Relaxed structures: TaN

The outermost plane of Ta on both faces of a (11-20) film of TaN was replaced by V, Nb or W. The film has 14 atoms in its cell. They relaxed, at the in-plane lattice that an earlier step gave it.

A (11-20) film of TaN, about 10 Å thick, with W for the outermost Ta, relaxed in PBE:
14
Lattice="2.8978 0 0 0 5.1099 0 0 0 21.672" pbc="T T F"
N 0 1.022 6.561
W 1.449 2.462 6.602
Ta 1.449 5.097 7.818
N 0 3.421 7.911
N 0 0.82 9.368
Ta 1.449 2.533 9.365
N 0 3.386 10.836
Ta 1.449 5.081 10.836
N 0 0.82 12.304
Ta 1.449 2.533 12.307
N 0 3.421 13.761
Ta 1.449 5.097 13.854
N 0 1.022 15.111
W 1.449 2.462 15.07
